Zr2Sn3S6Se4 (P3m1)

This crystal was built from Ti2Sn3S6Se4 (P3m1; itself made from SnS2 by substitution) by replacing Ti by Zr.

How was it computed?
Structure relaxed by r2SCAN+D3(BJ) in the program VASP. Also run on that structure: the hybrid HSE06+D3(BJ) (VASP). Relaxed separately: rev-vdW-DF2 (Quantum ESPRESSO).

Computing times, on virtual CPUs of a shared Intel Xeon server
Method | k-points | One run
r2SCAN+D3(BJ) (VASP) | 8×8×1 | not given
r2SCAN+D3(BJ) (GPAW) | 8×8×1 | 43 min on 8 CPUs
rev-vdW-DF2 (Quantum ESPRESSO) | 8×8×1 | not given
GLLB-SC (GPAW) | 8×8×1 | 3 min on 2 CPUs
HSE06+D3(BJ) (VASP) | 4×4×1 | not given
One run is the wall time to compute the 15-atom cell from scratch, at fixed geometry with those k-points, plus any analysis of its bands, orbitals and charges, which differs between methods.

The formation energy's elemental references include the S8 molecule.

Where are the atoms?
The crystal is trigonal (P3m1). Its primitive cell in POSCAR format:
Zr2Sn3S6Se4
1.0
3.7202 0 0
-1.8601 3.2218 0
0 0 30.0724
S Zr Se Sn
6 2 4 3
Direct
0.3333 0.6667 0.2533
0.6667 0.3333 0.3519
0.6667 0.3333 0.5517
0.3333 0.6667 0.6475
0.6667 0.3333 0.7461
0.6667 0.3333 0.9492
0 0 0.2072
0 0 0.3983
0.3333 0.6667 0.0506
0.6667 0.3333 0.1532
0.3333 0.6667 0.4521
0.3333 0.6667 0.8475
0 0 0.9974
0 0 0.5997
0 0 0.7943

What is known of its stability?
At 0 K, the machine-learned potential PET-OMat-S+D3(BJ) finds no imaginary vibration in a supercell of 60 atoms.

What does the calculation predict?
Method | Band gap (eV) | Formation energy (eV/atom) | Volume per atom (Å³) | Harmonic-mean electron mass (m_e)
r2SCAN+D3(BJ) | 0.87 | −1.002 | 24.03 | 0.582
HSE06+D3(BJ) | 1.28 | n/a | n/a | n/a
rev-vdW-DF2 | 0.51 | −0.881 | 24.05 | n/a

In r2SCAN+D3(BJ) the gap is indirect; the valence edge is mainly Se p and S p; the conduction edge is mainly Zr d. VdW-DF2 in the program VASP disagrees on the volume per atom, giving 26.86 Å³.